Relaxed structures: HfTaCSi

In HfTaCSi, every Hf atom was replaced by Al or Ti. Each began in the structure of HfTaCSi, and the atoms and the lattice relaxed within its symmetry.

AlTaCSi (R3m), relaxed in r2SCAN (VASP):
{"group": "R3m", "cell": {"a": 3.038, "c": 19.733}, "sites": [["Al", "3a", 0, 0, 0.9742], ["C", "3a", 0, 0, 0.256], ["Si", "3a", 0, 0, 0.7497], ["Ta", "3a", 0, 0, 0.5202]]}

AlTaCSi (R3m), relaxed in PBEsol (VASP):
{"group": "R3m", "cell": {"a": 3.027, "c": 19.706}, "sites": [["Al", "3a", 0, 0, 0.9746], ["C", "3a", 0, 0, 0.2554], ["Si", "3a", 0, 0, 0.7497], ["Ta", "3a", 0, 0, 0.5203]]}

TiTaCSi (R3m), unstable to distortion according to a learned potential, relaxed in r2SCAN (VASP):
{"group": "R3m", "cell": {"a": 3.072, "c": 19.863}, "sites": [["C", "3a", 0, 0, 0.2525], ["Si", "3a", 0, 0, 0.7491], ["Ta", "3a", 0, 0, 0.5221], ["Ti", "3a", 0, 0, 0.9763]]}

TiTaCSi (R3m), unstable to distortion according to a learned potential, relaxed in PBEsol (VASP):
{"group": "R3m", "cell": {"a": 3.045, "c": 19.834}, "sites": [["C", "3a", 0, 0, 0.7473], ["Si", "3a", 0, 0, 0.2513], ["Ta", "3a", 0, 0, 0.4777], ["Ti", "3a", 0, 0, 0.0238]]}

AlTaCSi (R3m), held on the lattice of HfTaCSi, relaxed in r2SCAN (VASP):
{"group": "R3m", "cell": {"a": 3.206, "c": 19.807}, "sites": [["Al", "3a", 0, 0, 0.9724], ["C", "3a", 0, 0, 0.2548], ["Si", "3a", 0, 0, 0.7518], ["Ta", "3a", 0, 0, 0.521]]}

AlTaCSi (R3m), held on the lattice of HfTaCSi, relaxed in PBEsol (VASP):
{"group": "R3m", "cell": {"a": 3.163, "c": 20.003}, "sites": [["Al", "3a", 0, 0, 0.0274], ["C", "3a", 0, 0, 0.7457], ["Si", "3a", 0, 0, 0.2481], ["Ta", "3a", 0, 0, 0.4788]]}
